Relaxed structures: Al5B2P2As5

In Al5B2P2As5, one Al atom in 15 (site 2 of 5) was replaced by Si, In or Pb. All runs used one cell of 42 atoms, in which the atoms and the lattice relaxed.

Al5B2P2As5 (R3m), relaxed in PBEsol (GPAW):
{"group": "R3m", "cell": {"a": 3.79, "c": 66.075}, "sites": [["Al", "3a", 0, 0, 0.0023], ["Al", "3a", 0, 0, 0.2843], ["Al", "3a", 0, 0, 0.5663], ["Al", "3a", 0, 0, 0.7202], ["Al", "3a", 0, 0, 0.8513], ["As", "3a", 0, 0, 0.1089], ["As", "3a", 0, 0, 0.2474], ["As", "3a", 0, 0, 0.4013], ["As", "3a", 0, 0, 0.6833], ["As", "3a", 0, 0, 0.9654], ["B", "3a", 0, 0, 0.1401], ["B", "3a", 0, 0, 0.4328], ["P", "3a", 0, 0, 0.5306], ["P", "3a", 0, 0, 0.8154]]}

Si substituting for Al (site 2 of 5) in Al5B2P2As5 (R3m), 1 in 15, relaxed in r2SCAN (VASP):
42
Lattice="5.6924 -3.2865 -0.0028 0.0014 6.5754 0.0014 -1.9056 1.1002 21.8706" pbc="T T T"
As 0.013 -0.008 2.26
As 3.792 -0.007 2.259
As 1.903 3.295 2.261
Al 3.804 -2.196 3.202
Al 1.902 1.099 3.203
Al 0.001 4.379 3.204
As 3.793 -2.19 5.628
As 1.894 1.101 5.628
As -0.005 4.385 5.629
Al 1.893 -1.093 6.566
Al -0.003 2.194 6.573
Al 3.792 2.195 6.571
P 1.891 -1.092 8.919
P -0.005 2.195 8.924
P 3.79 2.195 8.922
Al 3.789 0.003 9.749
Al -0.006 0.003 9.752
Al 1.893 3.292 9.751
P -0.008 0.004 12.117
P 3.787 0.005 12.114
P 1.89 3.293 12.115
B 3.779 -2.182 12.675
B 1.892 1.104 12.676
B -0.009 4.385 12.677
As 3.79 -2.188 14.743
As 1.883 1.098 14.743
As -0.008 4.396 14.744
B 1.854 -1.071 15.341
B -0.008 2.161 15.343
B 3.818 2.216 15.341
As 1.866 -1.077 17.438
As -0.004 2.168 17.435
As 3.814 2.208 17.434
Si -0.01 0.006 18.295
Al 3.791 0.003 18.401
Al 1.895 3.291 18.402
As -0.003 0.002 20.685
As 3.796 0.004 20.8
As 1.896 3.286 20.802
Al 3.799 -2.193 21.706
Al 1.888 1.09 21.71
Al 0.002 4.395 21.711

Si substituting for Al (site 2 of 5) in Al5B2P2As5 (R3m), 1 in 15, relaxed in PBEsol (GPAW):
42
Lattice="5.6758 -3.2769 -0.0014 0.0012 6.5559 0.0007 -1.896 1.0947 21.9388" pbc="T T T"
As 0.018 -0.01 2.261
As 3.782 -0.01 2.261
As 1.901 3.285 2.262
Al 3.797 -2.192 3.224
Al 1.9 1.095 3.225
Al 0.003 4.363 3.225
As 3.785 -2.185 5.654
As 1.891 1.097 5.653
As -0.003 4.37 5.654
Al 1.889 -1.091 6.609
Al -0.001 2.186 6.618
Al 3.784 2.187 6.617
P 1.887 -1.09 8.965
P -0.003 2.187 8.971
P 3.781 2.188 8.97
Al -0.004 0.002 9.812
Al 3.779 0.002 9.808
Al 1.889 3.282 9.808
P -0.006 0.004 12.182
P 3.777 0.004 12.176
P 1.886 3.283 12.177
B 3.768 -2.175 12.714
B 1.89 1.1 12.714
B -0.007 4.369 12.715
As 3.777 -2.181 14.782
As 1.881 1.096 14.78
As -0.008 4.379 14.781
B 1.856 -1.072 15.367
B -0.007 2.162 15.367
B 3.801 2.204 15.367
As 1.866 -1.077 17.457
As -0.002 2.168 17.453
As 3.799 2.197 17.453
Si -0.01 0.006 18.325
Al 3.782 0.001 18.451
Al 1.891 3.281 18.452
As 0.001 -0.001 20.712
As 3.79 0.002 20.854
As 1.895 3.273 20.855
Al -1.877 1.084 21.773
Al 1.88 1.078 21.776
Al 0.007 4.389 21.777

In substituting for Al (site 2 of 5) in Al5B2P2As5 (R3m), 1 in 15, relaxed in r2SCAN (VASP):
42
Lattice="5.7199 -3.3024 0 -0.0001 6.6046 0 -1.9066 1.1008 22.0488" pbc="T T T"
As -0.012 0.007 2.332
As 3.826 0.007 2.332
As 1.907 3.288 2.332
Al 3.806 -2.198 3.258
Al 1.907 1.092 3.258
Al 0.007 4.407 3.258
As 3.81 -2.2 5.694
As 1.906 1.096 5.694
As 0.004 4.405 5.694
Al 1.907 -1.101 6.628
Al 0 2.202 6.617
Al 3.813 2.201 6.617
P 1.907 -1.101 8.984
P 0 2.202 8.976
P 3.813 2.201 8.976
Al -0.001 0.001 9.791
Al 3.815 0.001 9.796
Al 1.907 3.301 9.796
P -0.001 0.001 12.158
P 3.815 0.001 12.164
P 1.907 3.301 12.164
B 3.822 -2.207 12.751
B 1.899 1.098 12.751
B -0.001 4.411 12.751
As 3.817 -2.204 14.811
As 1.903 1.099 14.811
As 0 4.407 14.811
B 1.918 -1.107 15.452
B 0 2.215 15.452
B 3.802 2.195 15.452
As 1.99 -1.149 17.525
As 3.729 2.153 17.525
As 0 2.299 17.525
Al 3.813 0 18.497
Al 1.906 3.302 18.497
In 0 0 18.602
As 3.813 0 20.951
As 1.906 3.302 20.951
As 0 0 21.172
Al 3.776 -2.18 21.942
Al 1.944 1.122 21.943
Al 0 4.36 21.943

In substituting for Al (site 2 of 5) in Al5B2P2As5 (R3m), 1 in 15, relaxed in PBEsol (GPAW):
42
Lattice="5.7029 -3.2926 0 -0.0002 6.5849 0 -1.9008 1.0974 22.1043" pbc="T T T"
As -0.012 0.007 2.328
As 3.815 0.007 2.329
As 1.901 3.277 2.329
Al 3.795 -2.191 3.274
Al 1.901 1.088 3.274
Al 0.008 4.394 3.274
As 3.798 -2.193 5.713
As 1.901 1.091 5.713
As 0.005 4.393 5.713
Al 1.902 -1.098 6.669
Al 0 2.195 6.654
Al 3.802 2.194 6.654
P 1.902 -1.098 9.027
P 0 2.196 9.015
P 3.801 2.194 9.015
Al -0.002 0.001 9.843
Al 3.804 0.001 9.849
Al 1.901 3.29 9.848
P -0.001 0.001 12.216
P 3.804 0.001 12.222
P 1.901 3.29 12.222
B 3.809 -2.199 12.784
B 1.895 1.096 12.784
B -0.002 4.396 12.784
As 3.805 -2.197 14.845
As 1.897 1.095 14.845
As 0 4.394 14.845
B 1.908 -1.102 15.471
B 0 2.204 15.471
B 3.794 2.191 15.471
As 1.975 -1.14 17.54
As 3.726 2.152 17.54
As -0.001 2.282 17.54
Al 3.801 0 18.526
Al 1.9 3.293 18.526
In -0.001 0 18.641
As 3.802 0 20.978
As 1.901 3.292 20.978
As 0 0 21.203
Al 3.761 -2.171 21.991
Al 1.943 1.121 21.991
Al 0 4.342 21.991

Pb substituting for Al (site 2 of 5) in Al5B2P2As5 (R3m), 1 in 15, relaxed in r2SCAN (VASP):
42
Lattice="5.7232 -3.3043 -0.005 -0.0017 6.6057 0.0025 -1.9218 1.1096 22.1982" pbc="T T T"
As -0.041 0.024 2.389
As 3.841 0.022 2.385
As 1.9 3.269 2.387
Al 3.788 -2.187 3.314
Al 1.901 1.08 3.315
Al 0.013 4.419 3.317
As 3.796 -2.192 5.749
As 1.898 1.094 5.75
As 0 4.416 5.752
Al 1.9 -1.097 6.699
Al -0.008 2.207 6.668
Al 3.806 2.205 6.666
P -0.006 2.207 9.028
P 3.808 2.203 9.026
P 1.904 -1.099 9.051
Al -0.009 0.005 9.846
Al 3.815 0.004 9.852
Al 1.902 3.3 9.854
P -0.01 0.006 12.211
P 3.815 0.004 12.22
P 1.902 3.3 12.222
B 3.827 -2.21 12.792
B 1.893 1.104 12.796
B -0.012 4.415 12.798
As 3.819 -2.205 14.857
As 1.898 1.098 14.861
As -0.004 4.413 14.864
B 1.921 -1.109 15.486
B -0.006 2.221 15.496
B 3.796 2.196 15.493
As 2.038 -1.176 17.555
As 3.686 2.133 17.566
As -0.006 2.347 17.569
Al 3.811 0.002 18.593
Al 1.902 3.305 18.596
Pb 0.007 -0.004 18.834
As 3.79 0.013 21.068
As 1.882 3.317 21.071
As -0.028 0.016 21.601
Al 3.71 -2.142 22.145
Al 1.963 1.16 22.145
Al -0.025 4.326 22.148

Pb substituting for Al (site 2 of 5) in Al5B2P2As5 (R3m), 1 in 15, relaxed in PBEsol (GPAW):
42
Lattice="5.7086 -3.2959 -0.0446 -0.01 6.5744 0.0223 -2.0322 1.1733 22.2438" pbc="T T T"
As 3.756 0.051 2.346
As -0.11 0.063 2.384
As 1.824 3.296 2.368
Al 3.713 -2.144 3.304
Al 1.834 1.111 3.313
Al -0.056 4.431 3.336
As 3.717 -2.146 5.737
As 1.822 1.126 5.751
As -0.074 4.433 5.773
Al 1.831 -1.057 6.719
Al -0.071 2.232 6.706
Al 3.73 2.224 6.684
P 3.74 2.219 9.045
P 1.847 -1.066 9.071
P -0.062 2.226 9.067
Al -0.054 0.031 9.894
Al 3.756 0.027 9.878
Al 1.844 3.308 9.901
P 3.767 0.022 12.25
P -0.044 0.026 12.264
P 1.854 3.301 12.272
B 3.786 -2.186 12.784
B 1.856 1.123 12.815
B -0.055 4.406 12.837
As 3.786 -2.186 14.844
As 1.869 1.105 14.882
As -0.032 4.404 14.905
B 1.894 -1.094 15.451
B -0.036 2.207 15.521
B 3.769 2.206 15.498
As 2.046 -1.182 17.502
As 3.682 2.163 17.577
As -0.042 2.304 17.6
Al 3.776 0.019 18.593
Al 1.861 3.295 18.616
Pb 0.062 -0.036 18.861
As 3.57 0.124 21.047
As 1.667 3.421 21.069
As -0.253 0.146 21.569
Al 3.482 -2.01 22.149
Al 1.756 1.274 22.152
Al -0.236 4.416 22.174
